Relaxed structures: LuSi2TaO8

Biaxial strain was applied to LuSi2TaO8 in the (001) plane. Positive strain is tensile. The atoms and the rest of the lattice relaxed, so that the only stress is the imposed one.

LuSi2TaO8 (I-4), -1.2% biaxial strain in the (001) plane, relaxed in PBE (VASP):
{"group": "I-4", "cell": {"a": 4.686, "c": 10.722}, "sites": [["Lu", "2b", 0, 0, 0.5], ["O", "8g", 0.1507, 0.2572, 0.0831], ["O", "8g", 0.1708, 0.7662, 0.6798], ["Si", "2a", 0, 0, 0], ["Si", "2d", 0, 0.5, 0.75], ["Ta", "2c", 0, 0.5, 0.25]]}

LuSi2TaO8 (I-4), +1.2% biaxial strain in the (001) plane, relaxed in PBE (VASP):
{"group": "I-4", "cell": {"a": 4.8, "c": 10.489}, "sites": [["Lu", "2b", 0, 0, 0.5], ["O", "8g", 0.1462, 0.2597, 0.0824], ["O", "8g", 0.1702, 0.764, 0.6796], ["Si", "2a", 0, 0, 0], ["Si", "2d", 0, 0.5, 0.75], ["Ta", "2c", 0, 0.5, 0.25]]}

LuSi2TaO8 (I-4), +2.4% biaxial strain in the (001) plane, relaxed in PBE (VASP):
{"group": "I-4", "cell": {"a": 4.857, "c": 10.378}, "sites": [["Lu", "2b", 0, 0, 0.5], ["O", "8g", 0.1433, 0.261, 0.0822], ["O", "8g", 0.1692, 0.7629, 0.6793], ["Si", "2a", 0, 0, 0], ["Si", "2d", 0, 0.5, 0.75], ["Ta", "2c", 0, 0.5, 0.25]]}

LuSi2TaO8 (I-4), +2.4% biaxial strain in the (001) plane, other dimensions held, relaxed in PBE (VASP):
{"group": "I-4", "cell": {"a": 4.857, "c": 10.602}, "sites": [["Lu", "2b", 0, 0, 0.5], ["O", "8g", 0.1451, 0.2599, 0.0814], ["O", "8g", 0.1709, 0.764, 0.6811], ["Si", "2a", 0, 0, 0], ["Si", "2d", 0, 0.5, 0.75], ["Ta", "2c", 0, 0.5, 0.25]]}
